Relaxed structures: NaPrO2

Films of NaPrO2 with (001) faces were cut to different thicknesses. Each has the bulk's composition, and bare surfaces. The in-plane lattice was held at the bulk's, and all atoms relaxed.

NaPrO2 (I41/amd), spin-polarized, relaxed in r2SCAN-L (VASP):
{"group": "I4_1/amd", "origin": 2, "cell": {"a": 4.747, "c": 10.784}, "sites": [["Na", "4b", 0, 0.25, 0.375], ["O", "8e", 0, 0.25, 0.0958], ["Pr", "4a", 0, 0.25, 0.875]]}

NaPrO2 (I41/amd), spin-polarized, relaxed in r2SCAN (VASP):
{"group": "I4_1/amd", "origin": 2, "cell": {"a": 4.746, "c": 10.795}, "sites": [["Na", "4b", 0, 0.25, 0.375], ["O", "8e", 0, 0.25, 0.0956], ["Pr", "4a", 0, 0.25, 0.875]]}

The (001) surface of NaPrO2 (I41/amd), 5.4 Å film, spin-polarized, relaxed in PBEsol (VASP):
8
Lattice="4.7062 0 0 0 4.7062 0 0 0 16.3266" pbc="T T F"
O 2.353 0 6.738
Pr 2.353 2.353 6.841
Na 0 0 7.063
O 0 2.353 7.247
O 2.353 2.353 9.08
Na 2.353 0 9.264
Pr 0 2.353 9.486
O 0 0 9.589

The (001) surface of NaPrO2 (I41/amd), 5.4 Å film, spin-polarized, relaxed in r2SCAN (VASP):
8
Lattice="4.7454 0 0 0 4.7454 0 0 0 16.3266" pbc="T T F"
O 2.373 0 6.765
Pr 2.373 2.373 6.822
Na 0 0 7.083
O 0 2.373 7.211
O 2.373 2.373 9.115
Na 2.373 0 9.244
Pr 0 2.373 9.505
O 0 0 9.561
